Relaxed structures: SrBi2O4

In SrBi2O4, one Bi atom in 8 was replaced by Ge, Sn or Pb. All runs used one cell of 28 atoms, in which the atoms and the lattice relaxed.

SrBi2O4 (R-3m), relaxed in r2SCAN+D3(BJ):
{"group": "R-3m", "cell": {"a": 3.967, "c": 29.521}, "sites": [["Bi", "6c", 0, 0, 0.2277], ["O", "6c", 0, 0, 0.1041], ["O", "6c", 0, 0, 0.2957], ["Sr", "3a", 0, 0, 0]]}

Ge substituting for Bi in SrBi2O4 (R-3m), 1 in 8, spin-polarized, relaxed in r2SCAN+D3(BJ):
{"group": "R3", "cell": {"a": 7.809, "c": 29.098}, "sites": [["Bi", "3a", 0, 0, 0.7226], ["Bi", "9b", 0.1499, 0.8091, 0.0568], ["Bi", "9b", 0.1542, 0.34, 0.6095], ["Ge", "3a", 0, 0, 0.2613], ["O", "3a", 0, 0, 0.2019], ["O", "3a", 0, 0, 0.3911], ["O", "3a", 0, 0, 0.6076], ["O", "3a", 0, 0, 0.7921], ["O", "9b", 0.0059, 0.4562, 0.3927], ["O", "9b", 0.1524, 0.8099, 0.1265], ["O", "9b", 0.1561, 0.4283, 0.9487], ["O", "9b", 0.1707, 0.8242, 0.5404], ["Sr", "3a", 0, 0, 0.5026], ["Sr", "9b", 0.0014, 0.4905, 0.4954]]}

Ge substituting for Bi in SrBi2O4 (R-3m), 1 in 8, spin-polarized, relaxed in rVV10:
{"group": "R3", "cell": {"a": 7.903, "c": 29.507}, "sites": [["Bi", "3a", 0, 0, 0.2773], ["Bi", "9b", 0.0045, 0.516, 0.2767], ["Bi", "9b", 0.0113, 0.4931, 0.7236], ["Ge", "3a", 0, 0, 0.7371], ["O", "3a", 0, 0, 0.2069], ["O", "3a", 0, 0, 0.3862], ["O", "3a", 0, 0, 0.6082], ["O", "3a", 0, 0, 0.7969], ["O", "9b", 0.0015, 0.5087, 0.2063], ["O", "9b", 0.0068, 0.5031, 0.7933], ["O", "9b", 0.0809, 0.5161, 0.3844], ["O", "9b", 0.141, 0.3341, 0.9459], ["Sr", "3a", 0, 0, 0.4997], ["Sr", "9b", 0.1631, 0.3336, 0.8359]]}

Ge substituting for Bi in SrBi2O4 (R-3m), 1 in 8, spin-polarized, relaxed in r2SCAN+rVV10:
{"group": "R3", "cell": {"a": 7.806, "c": 28.998}, "sites": [["Bi", "3a", 0, 0, 0.2766], ["Bi", "9b", 0.0063, 0.4884, 0.7225], ["Bi", "9b", 0.0078, 0.5253, 0.2759], ["Ge", "3a", 0, 0, 0.7372], ["O", "3a", 0, 0, 0.2069], ["O", "3a", 0, 0, 0.3914], ["O", "3a", 0, 0, 0.6079], ["O", "3a", 0, 0, 0.7968], ["O", "9b", 0.0093, 0.5243, 0.2058], ["O", "9b", 0.0136, 0.5101, 0.7918], ["O", "9b", 0.0586, 0.2377, 0.7163], ["O", "9b", 0.1214, 0.3396, 0.9397], ["Sr", "3a", 0, 0, 0.4963], ["Sr", "9b", 0.1564, 0.3347, 0.837]]}

Sn substituting for Bi in SrBi2O4 (R-3m), 1 in 8, spin-polarized, relaxed in r2SCAN+D3(BJ):
{"group": "R3m", "cell": {"a": 7.84, "c": 29.488}, "sites": [["Bi", "3a", 0, 0, 0.7251], ["Bi", "9b", 0.1678, 0.3357, 0.0589], ["Bi", "9b", 0.1738, 0.3475, 0.609], ["O", "3a", 0, 0, 0.1968], ["O", "3a", 0, 0, 0.386], ["O", "3a", 0, 0, 0.6073], ["O", "3a", 0, 0, 0.7934], ["O", "9b", 0.0019, 0.501, 0.3969], ["O", "9b", 0.1745, 0.3491, 0.5408], ["O", "9b", 0.1761, 0.3521, 0.1275], ["O", "9b", 0.1923, 0.3847, 0.946], ["Sn", "3a", 0, 0, 0.2622], ["Sr", "3a", 0, 0, 0.506], ["Sr", "9b", 0.0026, 0.5013, 0.4953]]}

Sn substituting for Bi in SrBi2O4 (R-3m), 1 in 8, spin-polarized, relaxed in rVV10:
{"group": "R3m", "cell": {"a": 7.97, "c": 29.606}, "sites": [["Bi", "3a", 0, 0, 0.7238], ["Bi", "9b", 0.1681, 0.3362, 0.0578], ["Bi", "9b", 0.1717, 0.3434, 0.6097], ["O", "3a", 0, 0, 0.1994], ["O", "3a", 0, 0, 0.3848], ["O", "3a", 0, 0, 0.6113], ["O", "3a", 0, 0, 0.7936], ["O", "9b", 0.0007, 0.5004, 0.3909], ["O", "9b", 0.1722, 0.3444, 0.5401], ["O", "9b", 0.1728, 0.3455, 0.1279], ["O", "9b", 0.1894, 0.3788, 0.9493], ["Sn", "3a", 0, 0, 0.2661], ["Sr", "3a", 0, 0, 0.5038], ["Sr", "9b", 0.0015, 0.5007, 0.4966]]}

Sn substituting for Bi in SrBi2O4 (R-3m), 1 in 8, spin-polarized, relaxed in r2SCAN+rVV10:
{"group": "R3m", "cell": {"a": 7.839, "c": 29.392}, "sites": [["Bi", "3a", 0, 0, 0.2248], ["Bi", "9b", 0.1678, 0.3356, 0.5587], ["Bi", "9b", 0.1737, 0.3474, 0.1093], ["O", "3a", 0, 0, 0.1073], ["O", "3a", 0, 0, 0.2934], ["O", "3a", 0, 0, 0.6967], ["O", "3a", 0, 0, 0.8853], ["O", "9b", 0.002, 0.501, 0.8968], ["O", "9b", 0.1747, 0.3495, 0.0409], ["O", "9b", 0.1764, 0.3527, 0.6274], ["O", "9b", 0.1922, 0.3844, 0.4462], ["Sn", "3a", 0, 0, 0.7624], ["Sr", "3a", 0, 0, 0.0062], ["Sr", "9b", 0.0026, 0.5013, 0.9953]]}

Pb substituting for Bi in SrBi2O4 (R-3m), 1 in 8, spin-polarized, relaxed in r2SCAN+D3(BJ):
{"group": "R3m", "cell": {"a": 7.922, "c": 29.529}, "sites": [["Bi", "3a", 0, 0, 0.7271], ["Bi", "9b", 0.0009, 0.5004, 0.2734], ["Bi", "9b", 0.1672, 0.3343, 0.0605], ["O", "3a", 0, 0, 0.2002], ["O", "3a", 0, 0, 0.3907], ["O", "3a", 0, 0, 0.6], ["O", "3a", 0, 0, 0.7949], ["O", "9b", 0, 0.5, 0.6085], ["O", "9b", 0.001, 0.5005, 0.3966], ["O", "9b", 0.1713, 0.3427, 0.5388], ["O", "9b", 0.1717, 0.3433, 0.1286], ["Pb", "3a", 0, 0, 0.27], ["Sr", "3a", 0, 0, 0.5029], ["Sr", "9b", 0.0003, 0.5002, 0.4983]]}

Pb substituting for Bi in SrBi2O4 (R-3m), 1 in 8, spin-polarized, relaxed in rVV10:
{"group": "R3m", "cell": {"a": 8.043, "c": 29.557}, "sites": [["Bi", "3a", 0, 0, 0.775], ["Bi", "9b", 0.0005, 0.5003, 0.225], ["Bi", "9b", 0.0013, 0.5007, 0.7748], ["O", "3a", 0, 0, 0.1151], ["O", "3a", 0, 0, 0.299], ["O", "3a", 0, 0, 0.7056], ["O", "3a", 0, 0, 0.894], ["O", "9b", 0.0091, 0.5046, 0.2946], ["O", "9b", 0.0096, 0.5048, 0.705], ["O", "9b", 0.1669, 0.3339, 0.4426], ["O", "9b", 0.1679, 0.3358, 0.2186], ["Pb", "3a", 0, 0, 0.2271], ["Sr", "3a", 0, 0, 0.9971], ["Sr", "9b", 0, 0.5, 0.0017]]}

Pb substituting for Bi in SrBi2O4 (R-3m), 1 in 8, spin-polarized, relaxed in r2SCAN+rVV10:
{"group": "R3m", "cell": {"a": 7.92, "c": 29.434}, "sites": [["Bi", "3a", 0, 0, 0.2269], ["Bi", "9b", 0.0009, 0.5005, 0.7737], ["Bi", "9b", 0.1671, 0.3343, 0.5602], ["O", "3a", 0, 0, 0.1], ["O", "3a", 0, 0, 0.2949], ["O", "3a", 0, 0, 0.7002], ["O", "3a", 0, 0, 0.8903], ["O", "9b", 0, 0.5, 0.1086], ["O", "9b", 0.0011, 0.5005, 0.8965], ["O", "9b", 0.1714, 0.3428, 0.0389], ["O", "9b", 0.1718, 0.3435, 0.6286], ["Pb", "3a", 0, 0, 0.7703], ["Sr", "3a", 0, 0, 0.003], ["Sr", "9b", 0.0003, 0.5002, 0.9983]]}
